Relaxed structures: BaSrZrTiO6

In BaSrZrTiO6, one Zr atom in 4 was replaced by Y or Hf. All runs used one cell of 40 atoms, in which the atoms and the lattice relaxed.

Y substituting for Zr in BaSrZrTiO6 (I-4), 1 in 4, spin-polarized, relaxed in PBEsol (VASP):
{"group": "I-4", "cell": {"a": 8.113, "c": 16.358}, "sites": [["Ba", "8g", 0.2491, 0.7499, 0.6243], ["O", "4e", 0, 0, 0.1272], ["O", "4e", 0, 0, 0.3649], ["O", "4f", 0, 0.5, 0.1218], ["O", "4f", 0, 0.5, 0.6228], ["O", "8g", 0.0194, 0.7565, 0.2503], ["O", "8g", 0.0205, 0.7569, 0.7554], ["O", "8g", 0.0329, 0.2561, 0.0054], ["O", "8g", 0.0355, 0.2676, 0.5081], ["Sr", "8g", 0.2458, 0.7519, 0.8736], ["Ti", "4e", 0, 0, 0.2501], ["Ti", "4f", 0, 0.5, 0.0008], ["Y", "2b", 0, 0, 0.5], ["Zr", "2a", 0, 0, 0], ["Zr", "2c", 0, 0.5, 0.25], ["Zr", "2d", 0, 0.5, 0.75]]}

Hf substituting for Zr in BaSrZrTiO6 (I-4), 1 in 4, relaxed in PBEsol (VASP):
{"group": "I-4", "cell": {"a": 8.066, "c": 16.225}, "sites": [["Ba", "8g", 0.2498, 0.2499, 0.3751], ["Hf", "2b", 0, 0, 0.5], ["O", "4e", 0, 0, 0.1288], ["O", "4e", 0, 0, 0.3724], ["O", "4f", 0, 0.5, 0.1214], ["O", "4f", 0, 0.5, 0.6213], ["O", "8g", 0.0211, 0.2559, 0.5033], ["O", "8g", 0.0215, 0.2575, 0.0036], ["O", "8g", 0.0244, 0.7574, 0.7537], ["O", "8g", 0.0247, 0.7574, 0.2543], ["Sr", "8g", 0.2492, 0.7507, 0.3756], ["Ti", "4e", 0, 0, 0.2503], ["Ti", "4f", 0, 0.5, 0.5], ["Zr", "2a", 0, 0, 0], ["Zr", "2c", 0, 0.5, 0.25], ["Zr", "2d", 0, 0.5, 0.75]]}
